Relaxed structures: Y2ScGaAlN5

A uniaxial stress strained Y2ScGaAlN5 along [100]. Positive strain is tensile. Indices refer to the conventional cell of the ordered crystal (Cm). The atoms and the rest of the lattice relaxed, so that the only stress is the imposed one.

Y2ScGaAlN5 (Cm), -1.5% uniaxial strain along [100], relaxed in PBEsol (Quantum ESPRESSO):
{"group": "Cm", "cell": {"a": 10.248, "b": 3.193, "c": 7.957, "beta": 116.68}, "sites": [["Al", "2a", 0.0039, 0, 0.0039], ["Ga", "2a", 0.0731, 0.5, 0.3596], ["N", "2a", 0.007, 0, 0.4829], ["N", "2a", 0.1039, 0.5, 0.9296], ["N", "2a", 0.1867, 0, 0.2874], ["N", "2a", 0.3355, 0.5, 0.7468], ["N", "2a", 0.4071, 0, 0.1057], ["Sc", "2a", 0.2929, 0.5, 0.1914], ["Y", "2a", 0.2019, 0, 0.8077], ["Y", "2a", 0.388, 0, 0.585]]}

Y2ScGaAlN5 (Cm), -0.75% uniaxial strain along [100], relaxed in PBEsol (Quantum ESPRESSO):
{"group": "Cm", "cell": {"a": 10.326, "b": 3.192, "c": 7.947, "beta": 116.95}, "sites": [["Al", "2a", 0.0042, 0, 0.0038], ["Ga", "2a", 0.0732, 0.5, 0.36], ["N", "2a", 0.0067, 0, 0.4832], ["N", "2a", 0.1036, 0.5, 0.9287], ["N", "2a", 0.1863, 0, 0.2874], ["N", "2a", 0.335, 0.5, 0.7465], ["N", "2a", 0.4069, 0, 0.1059], ["Sc", "2a", 0.2929, 0.5, 0.1915], ["Y", "2a", 0.2023, 0, 0.807], ["Y", "2a", 0.3888, 0, 0.5861]]}

Y2ScGaAlN5 (Cm), +0.75% uniaxial strain along [100], relaxed in PBEsol (Quantum ESPRESSO):
{"group": "Cm", "cell": {"a": 10.482, "b": 3.191, "c": 7.932, "beta": 117.51}, "sites": [["Al", "2a", 0.005, 0, 0.0038], ["Ga", "2a", 0.0732, 0.5, 0.3607], ["N", "2a", 0.0061, 0, 0.4837], ["N", "2a", 0.1032, 0.5, 0.9269], ["N", "2a", 0.1854, 0, 0.2873], ["N", "2a", 0.3342, 0.5, 0.7459], ["N", "2a", 0.4064, 0, 0.1064], ["Sc", "2a", 0.293, 0.5, 0.1915], ["Y", "2a", 0.203, 0, 0.8056], ["Y", "2a", 0.3903, 0, 0.5881]]}

Y2ScGaAlN5 (Cm), +1.5% uniaxial strain along [100], relaxed in PBEsol (Quantum ESPRESSO):
{"group": "Cm", "cell": {"a": 10.56, "b": 3.19, "c": 7.928, "beta": 117.8}, "sites": [["Al", "2a", 0.0055, 0, 0.0037], ["Ga", "2a", 0.0732, 0.5, 0.361], ["N", "2a", 0.0058, 0, 0.484], ["N", "2a", 0.103, 0.5, 0.9261], ["N", "2a", 0.1849, 0, 0.2872], ["N", "2a", 0.3339, 0.5, 0.7456], ["N", "2a", 0.4061, 0, 0.1067], ["Sc", "2a", 0.2931, 0.5, 0.1915], ["Y", "2a", 0.2034, 0, 0.8049], ["Y", "2a", 0.391, 0, 0.5891]]}

Y2ScGaAlN5 (Cm), +1.5% uniaxial strain along [100], other dimensions held, relaxed in PBEsol (Quantum ESPRESSO):
{"group": "Cm", "cell": {"a": 10.56, "b": 3.191, "c": 7.964, "beta": 117.57}, "sites": [["Al", "2a", 0.0051, 0, 0.0032], ["Ga", "2a", 0.0723, 0.5, 0.3598], ["N", "2a", 0.006, 0, 0.4839], ["N", "2a", 0.1035, 0.5, 0.9269], ["N", "2a", 0.1853, 0, 0.2877], ["N", "2a", 0.3347, 0.5, 0.7465], ["N", "2a", 0.4061, 0, 0.1065], ["Sc", "2a", 0.2925, 0.5, 0.1913], ["Y", "2a", 0.2037, 0, 0.8056], ["Y", "2a", 0.3907, 0, 0.5886]]}
